Magnetic moments of DyFe9Ge4 (I4/mcm)

The starting structure is that of LaFe9Si4 (I4/mcm), with La replaced by Dy, and Si replaced by Ge.

Method
VASP relaxed the atoms and the lattice in PBE, with PBE PAW potentials (Fe_pv, Ge_d, Dy_3), a 520 eV cutoff, Gaussian smearing of 0.1 eV and 5×5×5 k-points along the computed cell's own vectors. The spins are collinear and spin–orbit coupling is left out, so no moment has an orbital part. An atom's moment is the part within a sphere round it, so the atoms' moments needn't add up to the cell's. In a test, such moments on V to Ni lay typically 0.2 to 0.4 μB from measured ordered moments.

Computing times, on virtual CPUs of a shared Intel Xeon server
Method | k-points | Work | Runs | Total CPU time
PBE (VASP) | 5×5×5 | 1 cell of 28 atoms, relaxed | 2 | 5 h
A total includes any relaxation, mostly from another method's geometry, and further runs for band edges, spin states, other properties or references, whose cells and meshes can differ.

The 4f electrons of Dy are frozen in the core, as in Dy³⁺, so no computed moment includes theirs. By Hund's rules the free ion has 10 μB, from spin and orbit together, and a crystal's field can lower that. The PBE formation energy is against the pure elements, each relaxed by the same method, and has no fitted corrections. In a test on known compounds, such values lay typically 0.05 eV per atom from measured enthalpies, and over 0.18 in one case of ten. It doesn't show whether the crystal is stable against other compounds.

Structure
The crystal is tetragonal (I4/mcm). Its 28-atom cell in JSON:
{"lattice_angstrom": [[-4.0186, 4.0186, 5.8974], [4.0186, -4.0186, 5.8974], [4.0186, 4.0186, -5.8974]], "species": ["Fe", "Fe", "Fe", "Fe", "Fe", "Fe", "Fe", "Fe", "Fe", "Fe", "Fe", "Fe", "Fe", "Fe", "Fe", "Fe", "Fe", "Fe", "Ge", "Ge", "Ge", "Ge", "Ge", "Ge", "Ge", "Ge", "Dy", "Dy"], "fractional": [[0.6999, 0.5626, 0.2625], [0.4377, 0.9377, 0.7257], [0.5, 0.0, 0.5], [0.7119, 0.4377, 0.5], [0.0623, 0.7881, 0.5], [0.1999, 0.9374, 0.1374], [0.5623, 0.0623, 0.2743], [0.3001, 0.4374, 0.7375], [0.7881, 0.2881, 0.7257], [0.9374, 0.8001, 0.7375], [0.9377, 0.2119, 0.5], [0.0626, 0.1999, 0.2625], [0.8001, 0.0626, 0.8626], [0.5626, 0.3001, 0.8626], [0.0, 0.5, 0.5], [0.2119, 0.7119, 0.2743], [0.2881, 0.5623, 0.5], [0.4374, 0.6999, 0.1374], [0.446, 0.3096, 0.5], [0.1904, 0.054, 0.5], [0.054, 0.554, 0.8636], [0.6904, 0.1904, 0.1364], [0.8096, 0.946, 0.5], [0.3096, 0.8096, 0.8636], [0.554, 0.6904, 0.5], [0.946, 0.446, 0.1364], [0.25, 0.25, 0.0], [0.75, 0.75, 0.0]]}

Spin moments in μB, without the 4f electrons of Dy, in the same order of atoms:
PBE: 2.06 1.86 2.08 1.86 1.86 2.06 1.86 2.06 1.86 2.06 1.86 2.06 2.06 2.06 2.08 1.86 1.86 2.06 −0.10 −0.10 −0.10 −0.10 −0.10 −0.10 −0.10 −0.10 −0.25 −0.25

Results
Net spin moment of the 28-atom cell, without the 4f electrons of Dy: PBE gives 33.63 μB
Formation energy: PBE gives −0.187 eV/atom
Volume: PBE gives 13.61 Å³ per atom

In PBE the state given has parallel spins, and no gap or one of under 0.1 eV. Its spins started with sizes of 3 μB on Fe. The crystal was relaxed from a start with parallel spins. No other order was tried, so the true one is left open. The relaxation kept the symmetry of the atoms and their starting spins. Any distortions of under 0.02 Å were then averaged out.